Relaxed structures: Ca3Zn2Ga9

In Ca3Zn2Ga9, one Ca atom in 6 (12-fold site) was replaced by Zr, Ba or Ta. All runs used one cell of 28 atoms, in which the atoms and the lattice relaxed.

Ca3Zn2Ga9 (C2/m), relaxed in r2SCAN:
{"group": "C2/m", "cell": {"a": 13.395, "b": 9.782, "c": 4.294, "beta": 108.61}, "sites": [["Ca", "2a", 0, 0, 0], ["Ca", "4i", 0.1904, 0.5, 0.6908], ["Ga", "2b", 0, 0.5, 0], ["Ga", "8j", 0.1446, 0.2787, 0.1451], ["Ga", "8j", 0.1577, 0.1306, 0.6581], ["Zn", "4h", 0, 0.2987, 0.5]]}

Ca3Zn2Ga9 (C2/m), relaxed in PBEsol:
{"group": "C2/m", "cell": {"a": 13.244, "b": 9.753, "c": 4.273, "beta": 108.72}, "sites": [["Ca", "2a", 0, 0, 0], ["Ca", "4i", 0.1908, 0.5, 0.6909], ["Ga", "2b", 0, 0.5, 0], ["Ga", "8j", 0.1429, 0.2789, 0.1434], ["Ga", "8j", 0.158, 0.1301, 0.6586], ["Zn", "4h", 0, 0.2997, 0.5]]}

Zr substituting for Ca (12-fold site) in Ca3Zn2Ga9 (C2/m), 1 in 6, relaxed in r2SCAN:
{"group": "C2/m", "cell": {"a": 13.17, "b": 9.776, "c": 8.502, "beta": 108.88}, "sites": [["Ca", "2c", 0, 0, 0.5], ["Ca", "4i", 0.1894, 0.5, 0.8442], ["Ca", "4i", 0.1908, 0.5, 0.3463], ["Ga", "2b", 0, 0.5, 0], ["Ga", "2d", 0, 0.5, 0.5], ["Ga", "8j", 0.1377, 0.2794, 0.0683], ["Ga", "8j", 0.144, 0.2767, 0.5735], ["Ga", "8j", 0.156, 0.1286, 0.3246], ["Ga", "8j", 0.156, 0.128, 0.8318], ["Zn", "8j", 0.0004, 0.2976, 0.252], ["Zr", "2a", 0, 0, 0]]}

Zr substituting for Ca (12-fold site) in Ca3Zn2Ga9 (C2/m), 1 in 6, relaxed in PBEsol:
{"group": "C2/m", "cell": {"a": 13.027, "b": 9.744, "c": 8.463, "beta": 108.98}, "sites": [["Ca", "2c", 0, 0, 0.5], ["Ca", "4i", 0.1908, 0.5, 0.8449], ["Ca", "4i", 0.1924, 0.5, 0.3471], ["Ga", "2b", 0, 0.5, 0], ["Ga", "2d", 0, 0.5, 0.5], ["Ga", "8j", 0.1381, 0.2799, 0.0685], ["Ga", "8j", 0.1442, 0.277, 0.5734], ["Ga", "8j", 0.1544, 0.1284, 0.3235], ["Ga", "8j", 0.1546, 0.1279, 0.8314], ["Zn", "8j", 0.0004, 0.3018, 0.2529], ["Zr", "2a", 0, 0, 0]]}

Zr substituting for Ca (12-fold site) in Ca3Zn2Ga9 (C2/m), 1 in 6, relaxed in HSE06:
{"group": "C2/m", "cell": {"a": 13.25, "b": 9.859, "c": 8.572, "beta": 108.92}, "sites": [["Ca", "2c", 0, 0, 0.5], ["Ca", "4i", 0.1916, 0.5, 0.845], ["Ca", "4i", 0.1933, 0.5, 0.3479], ["Ga", "2b", 0, 0.5, 0], ["Ga", "2d", 0, 0.5, 0.5], ["Ga", "8j", 0.1393, 0.2806, 0.069], ["Ga", "8j", 0.1453, 0.2768, 0.5742], ["Ga", "8j", 0.1541, 0.128, 0.8317], ["Ga", "8j", 0.1543, 0.1287, 0.323], ["Zn", "8j", 0.0005, 0.302, 0.2525], ["Zr", "2a", 0, 0, 0]]}

Ba substituting for Ca (12-fold site) in Ca3Zn2Ga9 (C2/m), 1 in 6, relaxed in r2SCAN:
{"group": "C2/m", "cell": {"a": 13.612, "b": 9.869, "c": 8.641, "beta": 108.47}, "sites": [["Ba", "2a", 0, 0, 0], ["Ca", "2c", 0, 0, 0.5], ["Ca", "4i", 0.1871, 0.5, 0.3438], ["Ca", "4i", 0.1879, 0.5, 0.8441], ["Ga", "2b", 0, 0.5, 0], ["Ga", "2d", 0, 0.5, 0.5], ["Ga", "8j", 0.1431, 0.2797, 0.5711], ["Ga", "8j", 0.1465, 0.2788, 0.0741], ["Ga", "8j", 0.1619, 0.1322, 0.827], ["Ga", "8j", 0.1626, 0.1317, 0.3354], ["Zn", "8j", 0, 0.2941, 0.2505]]}

Ba substituting for Ca (12-fold site) in Ca3Zn2Ga9 (C2/m), 1 in 6, relaxed in PBEsol:
{"group": "C2/m", "cell": {"a": 13.442, "b": 9.846, "c": 8.578, "beta": 108.55}, "sites": [["Ba", "2a", 0, 0, 0], ["Ca", "2c", 0, 0, 0.5], ["Ca", "4i", 0.1871, 0.5, 0.3437], ["Ca", "4i", 0.1877, 0.5, 0.8438], ["Ga", "2b", 0, 0.5, 0], ["Ga", "2d", 0, 0.5, 0.5], ["Ga", "8j", 0.1405, 0.2799, 0.5699], ["Ga", "8j", 0.1442, 0.279, 0.0728], ["Ga", "8j", 0.1625, 0.1314, 0.8274], ["Ga", "8j", 0.1633, 0.131, 0.3355], ["Zn", "8j", 0.0001, 0.2935, 0.2493]]}

Ba substituting for Ca (12-fold site) in Ca3Zn2Ga9 (C2/m), 1 in 6, relaxed in HSE06:
{"group": "C2/m", "cell": {"a": 13.724, "b": 9.935, "c": 8.717, "beta": 108.42}, "sites": [["Ba", "2a", 0, 0, 0], ["Ca", "2c", 0, 0, 0.5], ["Ca", "4i", 0.1886, 0.5, 0.3445], ["Ca", "4i", 0.1894, 0.5, 0.8447], ["Ga", "2b", 0, 0.5, 0], ["Ga", "2d", 0, 0.5, 0.5], ["Ga", "8j", 0.144, 0.2797, 0.5717], ["Ga", "8j", 0.147, 0.2783, 0.0745], ["Ga", "8j", 0.1616, 0.1318, 0.8274], ["Ga", "8j", 0.1619, 0.1313, 0.3348], ["Zn", "8j", 0.0001, 0.2963, 0.7505]]}

Ta substituting for Ca (12-fold site) in Ca3Zn2Ga9 (C2/m), 1 in 6, relaxed in r2SCAN:
{"group": "C2/m", "cell": {"a": 13.076, "b": 9.683, "c": 8.53, "beta": 109.01}, "sites": [["Ca", "2c", 0, 0, 0.5], ["Ca", "4i", 0.195, 0.5, 0.8491], ["Ca", "4i", 0.1965, 0.5, 0.3464], ["Ga", "2b", 0, 0.5, 0], ["Ga", "2d", 0, 0.5, 0.5], ["Ga", "8j", 0.1334, 0.2786, 0.0667], ["Ga", "8j", 0.1459, 0.2769, 0.5766], ["Ga", "8j", 0.1499, 0.1286, 0.8325], ["Ga", "8j", 0.1515, 0.1298, 0.3213], ["Ta", "2a", 0, 0, 0], ["Zn", "8j", 0.0009, 0.3094, 0.2594]]}

Ta substituting for Ca (12-fold site) in Ca3Zn2Ga9 (C2/m), 1 in 6, relaxed in PBEsol:
{"group": "C2/m", "cell": {"a": 12.923, "b": 9.699, "c": 8.47, "beta": 109.22}, "sites": [["Ca", "2c", 0, 0, 0.5], ["Ca", "4i", 0.1962, 0.5, 0.8489], ["Ca", "4i", 0.198, 0.5, 0.348], ["Ga", "2b", 0, 0.5, 0], ["Ga", "2d", 0, 0.5, 0.5], ["Ga", "8j", 0.1359, 0.2806, 0.0675], ["Ga", "8j", 0.1463, 0.2769, 0.5761], ["Ga", "8j", 0.148, 0.1283, 0.8318], ["Ga", "8j", 0.149, 0.1294, 0.3185], ["Ta", "2a", 0, 0, 0], ["Zn", "8j", 0.0008, 0.3135, 0.2589]]}

Ta substituting for Ca (12-fold site) in Ca3Zn2Ga9 (C2/m), 1 in 6, relaxed in HSE06:
{"group": "C2/m", "cell": {"a": 13.125, "b": 9.784, "c": 8.589, "beta": 109.02}, "sites": [["Ca", "2c", 0, 0, 0.5], ["Ca", "4i", 0.1975, 0.5, 0.8496], ["Ca", "4i", 0.1991, 0.5, 0.3482], ["Ga", "2b", 0, 0.5, 0], ["Ga", "2d", 0, 0.5, 0.5], ["Ga", "8j", 0.136, 0.2806, 0.0684], ["Ga", "8j", 0.1469, 0.2769, 0.5776], ["Ga", "8j", 0.1474, 0.1285, 0.8326], ["Ga", "8j", 0.1495, 0.13, 0.3198], ["Ta", "2a", 0, 0, 0], ["Zn", "8j", 0.001, 0.3143, 0.2591]]}
